Crystal record: ZrTi2PdSi4 (Pmmm)

This crystal was built from ZrTi2NiSi4 (Pmm2; itself made from TiSi by substitution) by replacing Ni by Pd.

How was it computed?
Quantum ESPRESSO relaxed the cell in PBEsol, with GBRV 1.5 ultrasoft PBEsol pseudopotentials, cutoffs of 45 Ry for the orbitals and 360 Ry for the density, and Gaussian smearing of 0.1 eV. A copy was also relaxed with the machine-learned potential PET-OMat-S and r2SCAN (VASP).

Computing times, on virtual CPUs of a shared server
Method | k-points | One run
PBEsol (Quantum ESPRESSO) | 10×5×8 | 2.5 min on 8 CPUs
r2SCAN (VASP) | 10×5×8 | not given
PET-OMat-S | n/a | under 1 s on 1 CPU
One run is the wall time to compute the 8-atom cell from scratch, at fixed geometry with those k-points, plus any analysis of its bands, orbitals and charges, which differs between methods.

A machine-learned potential finds that this structure, once disturbed, distorts and gains at least 54 meV per atom. The density of states is a broadened average over interpolated bands, and can be 20% or more from the value at the Fermi level itself.

Where are the atoms?
Orthorhombic, Pmmm (No. 47), with a = 3.789 Å, b = 4.252 Å, c = 7.384 Å
Si 2q (0, 0, 0.262), 2t (1/2, 1/2, 0.264)
Ti 1g (0, 1/2, 1/2), 1b (1/2, 0, 0)
Pd 1d (1/2, 0, 1/2)
Zr 1e (0, 1/2, 0)

What does the calculation predict?
Property | Method and value
Formation energy (eV/atom) | PBEsol gives −0.551, PET-OMat-S gives −0.458
Volume per atom (Å³) | PBEsol gives 14.87, PET-OMat-S gives 15.49, r2SCAN gives 15.19
Density of states at E_F (states/eV per atom) | PBEsol gives 0.63, r2SCAN gives 0.57

It has no band gap in PBEsol.

What is known of its stability?
At 0 K, PET-OMat-S finds it unstable, with imaginary vibration at the zone centre (down to 117i cm⁻¹).